Relaxed structures: Sr3NBi

In Sr3NBi, a fraction x of the Bi atoms was replaced by Sb. Every composition used one cell of 10 atoms with 2 of these sites, and the atoms and the lattice relaxed.

Sr3NBi (Pm-3m), relaxed in LDA (ABINIT):
{"group": "Pm-3m", "cell": {"a": 5.107}, "sites": [["Bi", "1a", 0, 0, 0], ["N", "1b", 0.5, 0.5, 0.5], ["Sr", "3c", 0, 0.5, 0.5]]}

Sr6N2BiSb (Fm-3m), relaxed in PBEsol (VASP):
{"group": "Fm-3m", "cell": {"a": 10.321}, "sites": [["Bi", "4b", 0, 0, 0.5], ["N", "8c", 0.25, 0.25, 0.25], ["Sb", "4a", 0, 0, 0], ["Sr", "24d", 0, 0.25, 0.25]]}

Sr6N2BiSb (Fm-3m), relaxed in LDA (ABINIT):
{"group": "Fm-3m", "cell": {"a": 10.177}, "sites": [["Bi", "4b", 0, 0, 0.5], ["N", "8c", 0.25, 0.25, 0.25], ["Sb", "4a", 0, 0, 0], ["Sr", "24d", 0, 0.25, 0.25]]}
